Relaxed structures: Ba2SnPbO6

In Ba2SnPbO6, every Pb atom was replaced by Ge, Hf or Ta. Each began in the structure of Ba2SnPbO6, and the atoms and the lattice relaxed within its symmetry.

Ba2SnPbO6 (P4/mmm), unstable to distortion according to a learned potential, relaxed in r2SCAN:
{"group": "P4/mmm", "cell": {"a": 4.21, "c": 8.433}, "sites": [["Ba", "2g", 0, 0, 0.2558], ["O", "2e", 0, 0.5, 0.5], ["O", "2f", 0, 0.5, 0], ["O", "2h", 0.5, 0.5, 0.2587], ["Pb", "1c", 0.5, 0.5, 0], ["Sn", "1d", 0.5, 0.5, 0.5]]}

Ba2SnPbO6 (P4/mmm), unstable to distortion according to a learned potential, relaxed in r2SCAN+rVV10:
{"group": "P4/mmm", "cell": {"a": 4.195, "c": 8.402}, "sites": [["Ba", "2g", 0, 0, 0.2555], ["O", "2e", 0, 0.5, 0.5], ["O", "2f", 0, 0.5, 0], ["O", "2h", 0.5, 0.5, 0.2584], ["Pb", "1c", 0.5, 0.5, 0], ["Sn", "1d", 0.5, 0.5, 0.5]]}

Ba2SnPbO6 (P4/mmm), unstable to distortion according to a learned potential, relaxed in HSE06:
{"group": "P4/mmm", "cell": {"a": 4.195, "c": 8.401}, "sites": [["Ba", "2g", 0, 0, 0.256], ["O", "2e", 0, 0.5, 0.5], ["O", "2f", 0, 0.5, 0], ["O", "2h", 0.5, 0.5, 0.2581], ["Pb", "1c", 0.5, 0.5, 0], ["Sn", "1d", 0.5, 0.5, 0.5]]}

Ba2SnGeO6 (P4/mmm), unstable to distortion according to a learned potential, relaxed in r2SCAN:
{"group": "P4/mmm", "cell": {"a": 4.046, "c": 7.995}, "sites": [["Ba", "2g", 0, 0, 0.2382], ["Ge", "1c", 0.5, 0.5, 0], ["O", "2e", 0, 0.5, 0.5], ["O", "2f", 0, 0.5, 0], ["O", "2h", 0.5, 0.5, 0.2339], ["Sn", "1d", 0.5, 0.5, 0.5]]}

Ba2SnGeO6 (P4/mmm), unstable to distortion according to a learned potential, relaxed in PBEsol:
{"group": "P4/mmm", "cell": {"a": 4.035, "c": 7.982}, "sites": [["Ba", "2g", 0, 0, 0.2381], ["Ge", "1c", 0.5, 0.5, 0], ["O", "2e", 0, 0.5, 0.5], ["O", "2f", 0, 0.5, 0], ["O", "2h", 0.5, 0.5, 0.2345], ["Sn", "1d", 0.5, 0.5, 0.5]]}

Ba2SnGeO6 (P4/mmm), unstable to distortion according to a learned potential, relaxed in r2SCAN+rVV10:
{"group": "P4/mmm", "cell": {"a": 4.033, "c": 7.969}, "sites": [["Ba", "2g", 0, 0, 0.2385], ["Ge", "1c", 0.5, 0.5, 0], ["O", "2e", 0, 0.5, 0.5], ["O", "2f", 0, 0.5, 0], ["O", "2h", 0.5, 0.5, 0.2341], ["Sn", "1d", 0.5, 0.5, 0.5]]}

Ba2SnGeO6 (P4/mmm), unstable to distortion according to a learned potential, relaxed in HSE06:
{"group": "P4/mmm", "cell": {"a": 4.034, "c": 7.975}, "sites": [["Ba", "2g", 0, 0, 0.2377], ["Ge", "1c", 0.5, 0.5, 0], ["O", "2e", 0, 0.5, 0.5], ["O", "2f", 0, 0.5, 0], ["O", "2h", 0.5, 0.5, 0.2337], ["Sn", "1d", 0.5, 0.5, 0.5]]}

Ba2TaSnO6 (P4/mmm), relaxed in r2SCAN:
{"group": "P4/mmm", "cell": {"a": 4.153, "c": 8.417}, "sites": [["Ba", "2g", 0, 0, 0.2536], ["O", "2e", 0, 0.5, 0.5], ["O", "2f", 0, 0.5, 0], ["O", "2h", 0.5, 0.5, 0.2325], ["Sn", "1d", 0.5, 0.5, 0.5], ["Ta", "1c", 0.5, 0.5, 0]]}

Ba2TaSnO6 (P4/mmm), relaxed in r2SCAN+rVV10:
{"group": "P4/mmm", "cell": {"a": 4.14, "c": 8.359}, "sites": [["Ba", "2g", 0, 0, 0.2529], ["O", "2e", 0, 0.5, 0.5], ["O", "2f", 0, 0.5, 0], ["O", "2h", 0.5, 0.5, 0.2341], ["Sn", "1d", 0.5, 0.5, 0.5], ["Ta", "1c", 0.5, 0.5, 0]]}

Ba2TaSnO6 (P4/mmm), relaxed in HSE06:
{"group": "P4/mmm", "cell": {"a": 4.144, "c": 8.436}, "sites": [["Ba", "2g", 0, 0, 0.2543], ["O", "2e", 0, 0.5, 0.5], ["O", "2f", 0, 0.5, 0], ["O", "2h", 0.5, 0.5, 0.2312], ["Sn", "1d", 0.5, 0.5, 0.5], ["Ta", "1c", 0.5, 0.5, 0]]}

Ba2SnGeO6 (P4/mmm), held on the lattice of Ba2SnPbO6, relaxed in r2SCAN:
{"group": "P4/mmm", "cell": {"a": 4.21, "c": 8.433}, "sites": [["Ba", "2g", 0, 0, 0.2328], ["Ge", "1c", 0.5, 0.5, 0], ["O", "2e", 0, 0.5, 0.5], ["O", "2f", 0, 0.5, 0], ["O", "2h", 0.5, 0.5, 0.2298], ["Sn", "1d", 0.5, 0.5, 0.5]]}

Ba2SnGeO6 (P4/mmm), held on the lattice of Ba2SnPbO6, relaxed in PBEsol:
{"group": "P4/mmm", "cell": {"a": 4.201, "c": 8.413}, "sites": [["Ba", "2g", 0, 0, 0.2329], ["Ge", "1c", 0.5, 0.5, 0], ["O", "2e", 0, 0.5, 0.5], ["O", "2f", 0, 0.5, 0], ["O", "2h", 0.5, 0.5, 0.2304], ["Sn", "1d", 0.5, 0.5, 0.5]]}

Ba2SnGeO6 (P4/mmm), held on the lattice of Ba2SnPbO6, relaxed in r2SCAN+rVV10:
{"group": "P4/mmm", "cell": {"a": 4.195, "c": 8.402}, "sites": [["Ba", "2g", 0, 0, 0.2335], ["Ge", "1c", 0.5, 0.5, 0], ["O", "2e", 0, 0.5, 0.5], ["O", "2f", 0, 0.5, 0], ["O", "2h", 0.5, 0.5, 0.2304], ["Sn", "1d", 0.5, 0.5, 0.5]]}

Ba2SnGeO6 (P4/mmm), held on the lattice of Ba2SnPbO6, relaxed in HSE06:
{"group": "P4/mmm", "cell": {"a": 4.194, "c": 8.401}, "sites": [["Ba", "2g", 0, 0, 0.2316], ["Ge", "1c", 0.5, 0.5, 0], ["O", "2e", 0, 0.5, 0.5], ["O", "2f", 0, 0.5, 0], ["O", "2h", 0.5, 0.5, 0.2293], ["Sn", "1d", 0.5, 0.5, 0.5]]}
